Monoclinic Ti4NO from first principles

Ti4NO was derived from Zr4CO (P2/m) by replacing Zr by Ti, then replacing C by N.

PBEsol: plane-wave DFT, gave the structure
HSE06: hybrid DFT, relaxed for itself
MACE-MPA-0: machine-learned potential, relaxed for itself
r2SCAN: meta-GGA DFT, relaxed for itself

Computing times, on virtual CPUs of a shared AMD EPYC server
Method | k-points | One run
PBEsol | 7×12×7 | 45 s on 1 CPU
r2SCAN | 7×12×7 | 44 s on 1 CPU
HSE06 | 6×10×6 | 94 s on 2 CPUs
MACE-MPA-0 | n/a | under 1 s on 1 CPU
PBEsol+DMFT (w2dynamics) | 12×8×8 | not given
One run is the wall time to compute the 6-atom cell from scratch, at fixed geometry with those k-points, plus any analysis of its bands, orbitals and charges, which differs between methods. DMFT's k-points and times are for primitive cells, which can have fewer atoms, and one run covers its bands and all the iterations of its loop.

HSE06 tends to make a metal's bands too wide and its moments too large, so a GGA is often nearer to measurement. The density of states is a broadened average over interpolated bands, and can be 20% or more from the value at the Fermi level itself.

The crystal is monoclinic (P2/m). Its primitive cell in POSCAR format:
Ti4NO
1.0
4.7179 0 0.0233
0 2.9653 0
-0.0177 0 5.1388
N O Ti
1 1 4
Direct
0 0 0
0 0.5 0.5
0.2579 0 0.6728
0.7421 0 0.3272
0.2487 0.5 0.1635
0.7513 0.5 0.8365

Property | PBEsol | HSE06 | MACE-MPA-0 | r2SCAN
Formation energy (eV/atom) | −1.677 | −1.669 | −1.600 | −1.727
Volume per atom (Å³) | 11.98 | 12.00 | 12.26 | 12.21
Bulk modulus (GPa) | 193 | 212 | 193 | 197
Density of states at E_F (states/eV per atom) | 0.73 | 0.28 | n/a | 0.55
Shear modulus (GPa) | 97 | 149 | 89 | 130
Debye temperature from elasticity (K) | 632 | 776 | 608 | 729
Highest phonon at Γ (cm⁻¹) | 593 | 586 | 458 | 571

It has no band gap in PBEsol, and the states at the Fermi level are mainly Ti d. It has none in HSE06 either. Dynamical mean-field theory (PBEsol+DMFT in w2dynamics; U = 4.6 eV and J = 0.57 eV on Ti d; a static U of 6 eV on N p and 8 eV on O p) describes the paramagnet at 600 K. Such results depend on U and J, and some true Mott insulators stay metals. The paramagnet is a Fermi liquid. It has a mass enhancement of 1.2 and no large unscreened d moment.

At 0 K, PBEsol finds no imaginary vibration at the zone centre.